Relaxed structures: YNi2Al2

Films of YNi2Al2 with (100) faces were cut to different thicknesses. Each has the bulk's composition, and bare surfaces. Indices refer to the conventional cell of the ordered crystal (I4/mmm). The in-plane lattice was held at the bulk's, and all atoms relaxed.

YNi2Al2 (I4/mmm), relaxed in PBEsol:
{"group": "I4/mmm", "cell": {"a": 4.032, "c": 19.679}, "sites": [["Al", "4c", 0, 0.5, 0], ["Al", "4e", 0, 0, 0.3127], ["Ni", "4d", 0, 0.5, 0.25], ["Ni", "4e", 0, 0, 0.4331], ["Y", "4e", 0, 0, 0.1289]]}

The (100) surface of YNi2Al2 (I4/mmm), 4.0 Å film, relaxed in r2SCAN:
20
Lattice="19.7642 0 0 0 4.0539 0 0 0 15.0158" pbc="T T F"
Al 9.882 0 6.131
Al 3.676 2.027 6.256
Al 16.088 2.027 6.256
Y 7.145 2.027 6.631
Y 12.619 2.027 6.631
Al 0 0 6.827
Ni 4.854 0 6.803
Ni 14.91 0 6.803
Ni 1.345 2.027 6.993
Ni 18.419 2.027 6.993
Ni 8.537 0 8.023
Ni 11.227 0 8.023
Ni 5.028 2.027 8.213
Al 9.882 2.027 8.188
Ni 14.736 2.027 8.213
Y 2.737 0 8.385
Y 17.027 0 8.385
Al 6.206 0 8.76
Al 13.558 0 8.76
Al 0 2.027 8.885

The (100) surface of YNi2Al2 (I4/mmm), 4.0 Å film, relaxed in PBEsol:
20
Lattice="19.6793 0 0 0 4.0317 0 0 0 15.0158" pbc="T T F"
Al 9.84 0 6.086
Al 3.631 2.016 6.248
Al 16.048 2.016 6.248
Y 7.12 2.016 6.639
Y 12.56 2.016 6.639
Al 0 0 6.791
Ni 4.842 0 6.81
Ni 14.837 0 6.81
Ni 1.333 2.016 7.021
Ni 18.347 2.016 7.021
Ni 8.507 0 7.995
Ni 11.172 0 7.995
Ni 4.997 2.016 8.206
Al 9.84 2.016 8.225
Ni 14.682 2.016 8.206
Y 2.72 0 8.376
Y 16.959 0 8.376
Al 6.209 0 8.768
Al 13.471 0 8.768
Al 0 2.016 8.929

The (100) surface of YNi2Al2 (I4/mmm), 6.0 Å film, relaxed in r2SCAN:
30
Lattice="19.7642 0 0 0 4.0539 0 0 0 17.0317" pbc="T T F"
Al 3.749 2.027 6.385
Al 16.016 2.027 6.385
Al 0 0 6.509
Al 9.882 0 6.508
Ni 1.314 2.027 6.594
Y 7.26 2.027 6.591
Y 12.504 2.027 6.591
Ni 18.45 2.027 6.594
Ni 4.845 0 6.8
Ni 14.919 0 6.8
Y 2.522 0 8.516
Al 6.292 0 8.516
Ni 8.563 0 8.516
Ni 11.201 0 8.516
Al 13.473 0 8.516
Y 17.243 0 8.516
Al 0 2.027 8.516
Ni 5.017 2.027 8.516
Al 9.882 2.027 8.516
Ni 14.747 2.027 8.516
Ni 4.845 0 10.232
Ni 14.919 0 10.232
Ni 1.314 2.027 10.438
Y 7.26 2.027 10.441
Y 12.504 2.027 10.441
Ni 18.45 2.027 10.438
Al 0 0 10.523
Al 9.882 0 10.523
Al 3.749 2.027 10.647
Al 16.016 2.027 10.647

The (100) surface of YNi2Al2 (I4/mmm), 6.0 Å film, relaxed in PBEsol:
30
Lattice="19.6793 0 0 0 4.0317 0 0 0 17.0317" pbc="T T F"
Al 3.714 2.016 6.386
Al 15.966 2.016 6.386
Al 0 0 6.467
Al 9.84 0 6.496
Ni 1.309 2.016 6.609
Y 7.216 2.016 6.612
Y 12.463 2.016 6.612
Ni 18.37 2.016 6.609
Ni 4.831 0 6.792
Ni 14.848 0 6.792
Y 2.518 0 8.516
Al 6.264 0 8.516
Ni 8.532 0 8.516
Ni 11.148 0 8.516
Al 13.416 0 8.516
Y 17.162 0 8.516
Al 0 2.016 8.516
Ni 4.992 2.016 8.516
Al 9.84 2.016 8.516
Ni 14.688 2.016 8.516
Ni 4.831 0 10.24
Ni 14.848 0 10.24
Ni 1.309 2.016 10.423
Y 7.216 2.016 10.42
Y 12.463 2.016 10.42
Ni 18.37 2.016 10.423
Al 9.84 0 10.535
Al 0 0 10.565
Al 3.714 2.016 10.646
Al 15.966 2.016 10.646

The (100) surface of YNi2Al2 (I4/mmm), 8.1 Å film, relaxed in r2SCAN:
40
Lattice="19.7642 0 0 0 4.0539 0 0 0 19.0475" pbc="T T F"
Al 3.77 2.027 6.29
Al 15.994 2.027 6.29
Al 9.882 0 6.417
Al 0 0 6.475
Ni 1.304 2.027 6.647
Ni 18.46 2.027 6.647
Y 7.205 2.027 6.666
Y 12.559 2.027 6.666
Ni 4.9 0 6.791
Ni 14.864 0 6.791
Y 2.542 0 8.336
Y 17.223 0 8.336
Ni 8.53 0 8.373
Ni 11.234 0 8.373
Ni 4.986 2.027 8.432
Ni 14.778 2.027 8.432
Al 9.882 2.027 8.479
Al 6.209 0 8.692
Al 13.556 0 8.692
Al 0 2.027 8.657
Al 9.882 0 10.39
Al 3.673 2.027 10.356
Al 16.091 2.027 10.356
Al 0 0 10.569
Ni 4.896 0 10.615
Ni 14.869 0 10.615
Ni 1.352 2.027 10.674
Y 7.34 2.027 10.712
Y 12.424 2.027 10.712
Ni 18.412 2.027 10.674
Ni 4.982 2.027 12.257
Ni 14.782 2.027 12.257
Y 2.677 0 12.382
Ni 8.578 0 12.401
Ni 11.186 0 12.401
Y 17.087 0 12.382
Al 0 2.027 12.631
Al 9.882 2.027 12.573
Al 6.112 0 12.757
Al 13.652 0 12.757

The (100) surface of YNi2Al2 (I4/mmm), 8.1 Å film, relaxed in PBEsol:
40
Lattice="19.6793 0 0 0 4.0317 0 0 0 19.0475" pbc="T T F"
Al 3.727 2.016 6.3
Al 15.953 2.016 6.3
Al 0 0 6.447
Al 9.84 0 6.379
Ni 1.295 2.016 6.674
Y 7.163 2.016 6.69
Y 12.516 2.016 6.69
Ni 18.384 2.016 6.674
Ni 4.885 0 6.815
Ni 14.795 0 6.815
Y 2.525 0 8.329
Ni 8.498 0 8.347
Ni 11.181 0 8.347
Y 17.154 0 8.329
Ni 4.968 2.016 8.417
Ni 14.712 2.016 8.417
Al 9.84 2.016 8.463
Al 6.195 0 8.72
Al 13.484 0 8.72
Al 0 2.016 8.68
Al 3.645 2.016 10.327
Al 16.035 2.016 10.327
Al 9.84 0 10.368
Al 0 0 10.584
Ni 4.872 0 10.631
Ni 14.807 0 10.631
Ni 1.342 2.016 10.7
Y 7.314 2.016 10.718
Y 12.365 2.016 10.718
Ni 18.338 2.016 10.7
Ni 4.955 2.016 12.233
Ni 14.724 2.016 12.233
Y 2.677 0 12.358
Ni 8.545 0 12.373
Ni 11.135 0 12.373
Y 17.003 0 12.358
Al 9.84 2.016 12.6
Al 6.113 0 12.748
Al 13.566 0 12.748
Al 0 2.016 12.668
